Relaxed structures: In5AlAs6

One point defect at a time was put into In5AlAs6: Al-on-As antisite (site 1 of 6); In-on-As antisite (site 5 of 6). The perfect cell has 24 atoms. Its lattice was held, and the atoms relaxed.

In5AlAs6 (P1), relaxed in r2SCAN+D3(BJ):
24
Lattice="-0.0003 -8.494 -0.0005 -2.4504 -4.2466 6.9338 -8.5805 2.1228 -6.9355" pbc="T T T"
As -8.574 -6.372 -6.924
As -8.574 -2.125 -6.924
In -8.553 -6.371 -4.308
In -8.553 -2.124 -4.308
As -6.115 -6.371 -3.346
As -6.115 -2.124 -3.346
In -9.76 -8.495 -0.871
In -2.487 -8.495 -0.852
Al -6.133 -6.37 -0.87
In -9.76 -4.248 -0.87
In -2.487 -4.248 -0.852
Al -6.132 -2.123 -0.869
As -7.231 -8.493 -0.073
As -3.811 -6.371 -0.053
As -7.231 -4.246 -0.073
As -3.811 -2.124 -0.053
In -7.359 -8.494 2.592
In -3.699 -6.37 2.565
In -7.359 -4.247 2.592
In -3.699 -2.123 2.566
As -4.902 -8.493 3.472
As -1.241 -6.37 3.451
As -4.902 -4.246 3.473
As -1.241 -2.123 3.451

A neutral Al-on-As antisite (site 1 of 6) in In5AlAs6 (P1), 24-atom cell, relaxed in r2SCAN:
24
Lattice="0.0004 -8.5432 0.0005 -2.4648 -4.2719 6.965 -8.6168 2.1366 -6.9611" pbc="T T T"
In -8.598 -6.406 -4.334
In -8.529 -2.134 -4.286
As -6.152 -6.406 -3.369
As -6.099 -2.132 -3.328
In -9.773 -8.54 -0.86
In -2.51 -8.542 -0.856
Al -6.175 -6.421 -0.879
Al -6.134 -2.118 -0.851
In -9.727 -4.281 -0.848
In -2.547 -4.285 -0.84
As -7.261 -8.554 -0.081
As -3.869 -6.427 -0.06
As -7.21 -4.254 -0.065
Al -0.085 -4.262 -0.009
As -11.073 -2.144 0
As -3.833 -2.123 -0.049
In -3.733 -10.662 2.574
In -7.405 -8.547 2.588
In -3.741 -6.421 2.57
In -7.377 -4.263 2.613
As -4.96 -8.544 3.491
As -1.253 -6.404 3.464
As -4.909 -4.267 3.49
As -1.252 -2.139 3.461

A neutral Al-on-As antisite (site 1 of 6) in In5AlAs6 (P1), 24-atom cell, relaxed in PBE:
24
Lattice="-0.0006 -8.636 -0.001 -2.4913 -4.3173 7.0571 -8.7316 2.1575 -7.062" pbc="T T T"
In -8.709 -6.48 -4.399
In -8.648 -2.161 -4.348
As -6.235 -6.478 -3.415
As -6.185 -2.155 -3.379
In -9.896 -8.639 -0.88
In -2.542 -8.634 -0.877
Al -6.254 -6.489 -0.898
In -9.846 -4.325 -0.874
In -2.581 -4.334 -0.856
Al -6.218 -2.142 -0.872
As -7.35 -8.645 -0.081
As -3.919 -6.497 -0.066
As -7.301 -4.301 -0.072
As -3.885 -2.148 -0.06
Al -0.08 -4.306 -0.007
As -11.218 -2.17 -0.006
In -7.496 -8.642 2.625
In -3.789 -6.49 2.596
In -7.467 -4.308 2.644
In -3.78 -2.142 2.598
As -5.015 -8.637 3.538
As -1.272 -6.477 3.507
As -4.97 -4.312 3.53
As -1.27 -2.161 3.509

A neutral Al-on-As antisite (site 1 of 6) in In5AlAs6 (P1), 24-atom cell, relaxed in r2SCAN+D3(BJ):
24
Lattice="-0.0003 -8.494 -0.0005 -2.4504 -4.2466 6.9338 -8.5805 2.1228 -6.9355" pbc="T T T"
In -8.56 -6.37 -4.322
In -8.487 -2.123 -4.274
As -6.126 -6.37 -3.357
As -6.071 -2.121 -3.316
In -9.731 -8.487 -0.861
In -2.495 -8.493 -0.854
Al -6.15 -6.385 -0.879
In -9.682 -4.262 -0.849
In -2.538 -4.262 -0.838
Al -6.108 -2.106 -0.85
As -7.231 -8.505 -0.085
As -3.854 -6.393 -0.062
As -7.176 -4.23 -0.068
As -3.818 -2.111 -0.05
Al -0.09 -4.236 -0.008
As -11.02 -2.133 -0.007
In -3.714 -10.6 2.559
In -7.37 -8.499 2.569
In -3.722 -6.384 2.555
In -7.342 -4.238 2.596
As -1.246 -6.365 3.448
As -1.244 -2.127 3.446
As -4.937 -8.495 3.474
As -4.886 -4.242 3.473

A neutral In-on-As antisite (site 5 of 6) in In5AlAs6 (P1), 24-atom cell, relaxed in r2SCAN:
24
Lattice="0.0004 -8.5432 0.0005 -2.4648 -4.2719 6.965 -8.6168 2.1366 -6.9611" pbc="T T T"
In -8.627 -2.142 -4.358
In -8.58 -6.391 -4.316
As -9.798 -8.534 -3.439
As -6.133 -6.404 -3.356
As -6.19 -2.143 -3.421
Al -6.38 -2.169 -0.953
Al -6.152 -6.411 -0.878
In -9.843 -4.296 -0.872
In -2.453 -4.325 -0.859
In -9.735 -8.489 -0.83
In -2.354 -8.505 -0.815
As -7.246 -8.521 -0.057
As -7.332 -4.323 -0.07
In -3.953 -2.113 -0.101
As -10.967 -10.634 0.027
As -3.819 -6.423 -0.046
As -0.006 -4.29 -0.003
In -7.394 -8.548 2.61
In -3.728 -6.401 2.584
In -7.403 -4.27 2.612
In -3.623 -10.677 2.658
As -4.923 -8.549 3.486
As -1.262 -6.407 3.465
As -4.923 -4.261 3.506

A neutral In-on-As antisite (site 5 of 6) in In5AlAs6 (P1), 24-atom cell, relaxed in PBE:
24
Lattice="-0.0006 -8.636 -0.001 -2.4913 -4.3173 7.0571 -8.7316 2.1575 -7.062" pbc="T T T"
In -8.692 -6.461 -4.382
In -8.736 -2.171 -4.42
As -9.924 -8.63 -3.496
As -6.269 -2.167 -3.466
As -6.217 -6.474 -3.406
Al -6.475 -2.189 -0.977
In -9.865 -8.586 -0.853
Al -6.231 -6.479 -0.9
In -2.48 -4.377 -0.874
In -9.964 -4.342 -0.895
In -2.387 -8.593 -0.839
As -7.341 -8.615 -0.067
As -3.873 -6.493 -0.051
As -7.421 -4.366 -0.077
In -4.013 -2.138 -0.104
As -11.114 -10.754 0.019
As -0.002 -4.334 0.003
In -7.483 -8.643 2.64
In -3.772 -6.472 2.612
In -7.493 -4.314 2.642
In -3.667 -10.797 2.696
As -4.981 -8.642 3.529
As -1.277 -6.477 3.512
As -4.984 -4.311 3.547

A neutral In-on-As antisite (site 5 of 6) in In5AlAs6 (P1), 24-atom cell, relaxed in r2SCAN+D3(BJ):
24
Lattice="-0.0003 -8.494 -0.0005 -2.4504 -4.2466 6.9338 -8.5805 2.1228 -6.9355" pbc="T T T"
In -8.54 -6.355 -4.3
In -8.588 -2.131 -4.345
As -9.753 -8.487 -3.427
As -6.163 -2.133 -3.412
As -6.105 -6.368 -3.343
Al -6.358 -2.158 -0.956
Al -6.124 -6.375 -0.877
In -9.798 -4.273 -0.875
In -2.45 -4.296 -0.856
In -2.34 -8.46 -0.81
In -9.692 -8.437 -0.83
As -7.214 -8.473 -0.061
As -7.298 -4.301 -0.073
In -3.944 -2.097 -0.106
As -10.914 -10.574 0.024
As -3.801 -6.389 -0.048
As -0.012 -4.263 -0.003
In -3.6 -10.617 2.635
In -7.357 -8.501 2.592
In -3.712 -6.363 2.57
In -7.365 -4.246 2.596
As -1.257 -6.37 3.449
As -4.898 -8.502 3.468
As -4.898 -4.233 3.492
